Relaxed structures: ZrTiS2Se2

In ZrTiS2Se2, every Ti atom was replaced by V, Sn or Hf. Each began in the structure of ZrTiS2Se2, and the atoms and the lattice relaxed within its symmetry.

ZrSnS2Se2 (P-3m1), held on the lattice of ZrTiS2Se2, relaxed in PBE+D3(BJ) (VASP):
{"group": "P-3m1", "cell": {"a": 3.545, "c": 11.552}, "sites": [["S", "2d", "1/3", "2/3", 0.1307], ["Se", "2d", "1/3", "2/3", 0.6453], ["Sn", "1a", 0, 0, 0], ["Zr", "1b", 0, 0, 0.5]]}
